Relaxed structures: La2YFe3Si6

In La2YFe3Si6, a fraction x of the Fe atoms was replaced by Ru. Every composition used one cell of 12 atoms with 3 of these sites, and the atoms and the lattice relaxed.

La2YFe3Si6 (C2/m), relaxed in SG4 (VASP):
{"group": "C2/m", "cell": {"a": 6.759, "b": 11.7, "c": 5.648, "beta": 113.48}, "sites": [["Fe", "2d", 0, 0.5, 0.5], ["Fe", "4h", 0, 0.1668, 0.5], ["La", "4g", 0, 0.3332, 0], ["Si", "4i", 0.2015, 0, 0.6126], ["Si", "8j", 0.2055, 0.3348, 0.6122], ["Y", "2a", 0, 0, 0]]}

La2YFe3Si6 (C2/m), relaxed in WC (SIESTA):
{"group": "C2/m", "cell": {"a": 6.792, "b": 11.75, "c": 5.658, "beta": 113.54}, "sites": [["Fe", "2d", 0, 0.5, 0.5], ["Fe", "4h", 0, 0.1668, 0.5], ["La", "4g", 0, 0.3332, 0], ["Si", "4i", 0.2021, 0, 0.6152], ["Si", "8j", 0.2066, 0.3349, 0.615], ["Y", "2a", 0, 0, 0]]}

La2YFe2RuSi6 (C2/m), relaxed in PBEsol (our DFT code):
{"group": "C2/m", "cell": {"a": 6.871, "b": 11.824, "c": 5.651, "beta": 113.54}, "sites": [["Fe", "4h", 0, 0.1669, 0.5], ["La", "4g", 0, 0.3356, 0], ["Ru", "2d", 0, 0.5, 0.5], ["Si", "4i", 0.1937, 0, 0.6165], ["Si", "8j", 0.2128, 0.3301, 0.6176], ["Y", "2a", 0, 0, 0]]}

La2YFe2RuSi6 (C2/m), relaxed in SG4 (VASP):
{"group": "C2/m", "cell": {"a": 6.869, "b": 11.836, "c": 5.638, "beta": 113.65}, "sites": [["Fe", "4h", 0, 0.167, 0.5], ["La", "4g", 0, 0.3356, 0], ["Ru", "2d", 0, 0.5, 0.5], ["Si", "4i", 0.1938, 0, 0.616], ["Si", "8j", 0.2123, 0.3301, 0.6172], ["Y", "2a", 0, 0, 0]]}

La2YFe2RuSi6 (C2/m), relaxed in HSE06 (our DFT code):
{"group": "C2/m", "cell": {"a": 6.829, "b": 11.832, "c": 5.724, "beta": 113.41}, "sites": [["Fe", "4h", 0, 0.1665, 0.5], ["La", "4g", 0, 0.3358, 0], ["Ru", "2d", 0, 0.5, 0.5], ["Si", "4i", 0.1932, 0, 0.6163], ["Si", "8j", 0.2114, 0.3299, 0.6129], ["Y", "2a", 0, 0, 0]]}

La2YFe2RuSi6 (C2/m), relaxed in WC (SIESTA):
{"group": "C2/m", "cell": {"a": 6.922, "b": 11.855, "c": 5.645, "beta": 113.55}, "sites": [["Fe", "4h", 0, 0.1673, 0.5], ["La", "4g", 0, 0.3357, 0], ["Ru", "2d", 0, 0.5, 0.5], ["Si", "4i", 0.194, 0, 0.6189], ["Si", "8j", 0.2148, 0.3301, 0.6211], ["Y", "2a", 0, 0, 0]]}

La2YFeRu2Si6 (C2), relaxed in PBEsol (our DFT code):
{"group": "C2", "cell": {"a": 6.986, "b": 11.944, "c": 5.64, "beta": 113.81}, "sites": [["Fe", "2b", 0, 0.8334, 0.5], ["La", "2a", 0, 0.3331, 0], ["La", "2a", 0, 0.6633, 0], ["Ru", "2b", 0, 0.1677, 0.5], ["Ru", "2b", 0, 0.4985, 0.5], ["Si", "4c", 0.1984, 0.9952, 0.6194], ["Si", "4c", 0.2024, 0.6704, 0.6188], ["Si", "4c", 0.2238, 0.3349, 0.6256], ["Y", "2a", 0, 0.0031, 0]]}

La2YFeRu2Si6 (C2), relaxed in SG4 (VASP):
{"group": "C2", "cell": {"a": 6.976, "b": 11.966, "c": 5.628, "beta": 113.96}, "sites": [["Fe", "2b", 0, 0.8334, 0.5], ["La", "2a", 0, 0.3332, 0], ["La", "2a", 0, 0.6634, 0], ["Ru", "2b", 0, 0.1674, 0.5], ["Ru", "2b", 0, 0.4988, 0.5], ["Si", "4c", 0.1985, 0.9952, 0.6188], ["Si", "4c", 0.2023, 0.6704, 0.6185], ["Si", "4c", 0.2223, 0.3348, 0.6244], ["Y", "2a", 0, 0.003, 0]]}

La2YRu3Si6 (C2/m), relaxed in PBEsol (our DFT code):
{"group": "C2/m", "cell": {"a": 7.035, "b": 12.195, "c": 5.646, "beta": 114.57}, "sites": [["La", "4g", 0, 0.3333, 0], ["Ru", "2d", 0, 0.5, 0.5], ["Ru", "4h", 0, 0.1666, 0.5], ["Si", "4i", 0.2046, 0, 0.6224], ["Si", "8j", 0.2098, 0.3349, 0.6252], ["Y", "2a", 0, 0, 0]]}

La2YRu3Si6 (C2/m), relaxed in SG4 (VASP):
{"group": "C2/m", "cell": {"a": 7.036, "b": 12.197, "c": 5.629, "beta": 114.65}, "sites": [["La", "4g", 0, 0.3333, 0], ["Ru", "2d", 0, 0.5, 0.5], ["Ru", "4h", 0, 0.1665, 0.5], ["Si", "4i", 0.2046, 0, 0.6216], ["Si", "8j", 0.2094, 0.3347, 0.6245], ["Y", "2a", 0, 0, 0]]}

La2YRu3Si6 (C2/m), relaxed in HSE06 (our DFT code):
{"group": "C2/m", "cell": {"a": 7.03, "b": 12.165, "c": 5.714, "beta": 114.15}, "sites": [["La", "4g", 0, 0.3331, 0], ["Ru", "2d", 0, 0.5, 0.5], ["Ru", "4h", 0, 0.166, 0.5], ["Si", "4i", 0.2044, 0, 0.6204], ["Si", "8j", 0.2087, 0.3347, 0.622], ["Y", "2a", 0, 0, 0]]}
